Relaxed structures: CdZn3O4

The amount of N in CdZn3O4 was varied, by putting it in place of one O atom (site 4 of 4) in cells of 32 and 8 atoms. In each cell the atoms and the lattice relaxed.

N substituting for O (site 4 of 4) in CdZn3O4 (R3m), 6.25% N, spin-polarized, relaxed in PBE (Quantum ESPRESSO):
{"group": "R3m", "cell": {"a": 6.653, "c": 33.352}, "sites": [["Cd", "3a", 0, 0, 0.5035], ["Cd", "9b", 0.1674, 0.3348, 0.8355], ["N", "3a", 0, 0, 0.5682], ["O", "3a", 0, 0, 0.0598], ["O", "3a", 0, 0, 0.3142], ["O", "3a", 0, 0, 0.8052], ["O", "9b", 0.0013, 0.5007, 0.569], ["O", "9b", 0.1669, 0.3337, 0.3931], ["O", "9b", 0.1672, 0.3344, 0.1378], ["O", "9b", 0.1674, 0.3348, 0.6477], ["Zn", "3a", 0, 0, 0], ["Zn", "3a", 0, 0, 0.2544], ["Zn", "3a", 0, 0, 0.7462], ["Zn", "9b", 0.0092, 0.5046, 0.2541], ["Zn", "9b", 0.1668, 0.3336, 0.0791], ["Zn", "9b", 0.167, 0.3339, 0.3333]]}

N substituting for O (site 4 of 4) in CdZn3O4 (R3m), 25% N, spin-polarized, relaxed in PBE (Quantum ESPRESSO):
8
Lattice="-1.6498 2.8576 0 3.2997 0 0 0 1.9051 -11.1956" pbc="T T T"
Cd 0 1.905 -11.077
N 0 1.905 -8.887
Zn 1.65 2.858 -8.265
O 1.65 2.858 -6.234
Zn 1.65 0.953 -5.598
O 1.65 0.953 -3.607
Zn 0 1.905 -2.929
O 0 1.905 -0.986
